Relaxed structures: Fe3N

The amount of B in Fe3N was varied, by putting it in place of one N atom in cells of 24 and 16 atoms. In each cell the atoms and the lattice relaxed.

B substituting for N in Fe3N (P6322), 16.7% B, spin-polarized, relaxed in PBE (VASP):
{"group": "R32", "cell": {"a": 8.085, "c": 12.968}, "sites": [["B", "3b", 0, 0, 0.5], ["Fe", "18f", 0.1017, 0.5394, 0.2533], ["Fe", "18f", 0.1082, 0.5514, 0.917], ["Fe", "18f", 0.1089, 0.5534, 0.5813], ["N", "6c", 0, 0, 0.1681], ["N", "9d", 0, 0.6657, 0]]}

B substituting for N in Fe3N (P6322), 25% B, spin-polarized, relaxed in PBE (VASP):
{"group": "P312", "cell": {"a": 4.68, "c": 8.637}, "sites": [["B", "1a", 0, 0, 0], ["Fe", "6l", 0.0065, 0.3387, 0.3757], ["Fe", "6l", 0.0156, 0.358, 0.8727], ["N", "1b", 0, 0, 0.5], ["N", "2i", "2/3", "1/3", 0.2509]]}
